Relaxed structures: SrCu

Biaxial strain was applied to SrCu in the (0001) plane. Positive strain is tensile. The atoms and the rest of the lattice relaxed, so that the only stress is the imposed one.

SrCu (R-3m), relaxed in r2SCAN (VASP):
{"group": "R-3m", "cell": {"a": 4.292, "c": 23.456}, "sites": [["Cu", "6c", 0, 0, 0.3331], ["Sr", "6c", 0, 0, 0.0858]]}

SrCu (R-3m), relaxed in PBEsol (Quantum ESPRESSO):
{"group": "R-3m", "cell": {"a": 4.239, "c": 22.843}, "sites": [["Cu", "6c", 0, 0, 0.3331], ["Sr", "6c", 0, 0, 0.0863]]}

SrCu (R-3m), -0.75% biaxial strain in the (0001) plane, relaxed in r2SCAN (VASP):
{"group": "R-3m", "cell": {"a": 4.261, "c": 23.554}, "sites": [["Cu", "6c", 0, 0, 0.3332], ["Sr", "6c", 0, 0, 0.0861]]}

SrCu (R-3m), -0.75% biaxial strain in the (0001) plane, relaxed in PBEsol (Quantum ESPRESSO):
{"group": "R-3m", "cell": {"a": 4.207, "c": 22.951}, "sites": [["Cu", "6c", 0, 0, 0.3331], ["Sr", "6c", 0, 0, 0.0865]]}

SrCu (R-3m), +0.75% biaxial strain in the (0001) plane, relaxed in r2SCAN (VASP):
{"group": "R-3m", "cell": {"a": 4.325, "c": 23.349}, "sites": [["Cu", "6c", 0, 0, 0.3331], ["Sr", "6c", 0, 0, 0.0856]]}

SrCu (R-3m), +0.75% biaxial strain in the (0001) plane, relaxed in PBEsol (Quantum ESPRESSO):
{"group": "R-3m", "cell": {"a": 4.271, "c": 22.734}, "sites": [["Cu", "6c", 0, 0, 0.3331], ["Sr", "6c", 0, 0, 0.086]]}

SrCu (R-3m), +1.5% biaxial strain in the (0001) plane, relaxed in r2SCAN (VASP):
{"group": "R-3m", "cell": {"a": 4.357, "c": 23.245}, "sites": [["Cu", "6c", 0, 0, 0.3331], ["Sr", "6c", 0, 0, 0.0853]]}

SrCu (R-3m), +1.5% biaxial strain in the (0001) plane, relaxed in PBEsol (Quantum ESPRESSO):
{"group": "R-3m", "cell": {"a": 4.302, "c": 22.596}, "sites": [["Cu", "6c", 0, 0, 0.3331], ["Sr", "6c", 0, 0, 0.0857]]}

SrCu (R-3m), +1.5% biaxial strain in the (0001) plane, other dimensions held, relaxed in r2SCAN (VASP):
{"group": "R-3m", "cell": {"a": 4.357, "c": 23.449}, "sites": [["Cu", "6c", 0, 0, 0.3331], ["Sr", "6c", 0, 0, 0.0849]]}

SrCu (R-3m), +1.5% biaxial strain in the (0001) plane, other dimensions held, relaxed in PBEsol (Quantum ESPRESSO):
{"group": "R-3m", "cell": {"a": 4.302, "c": 22.843}, "sites": [["Cu", "6c", 0, 0, 0.3331], ["Sr", "6c", 0, 0, 0.0852]]}
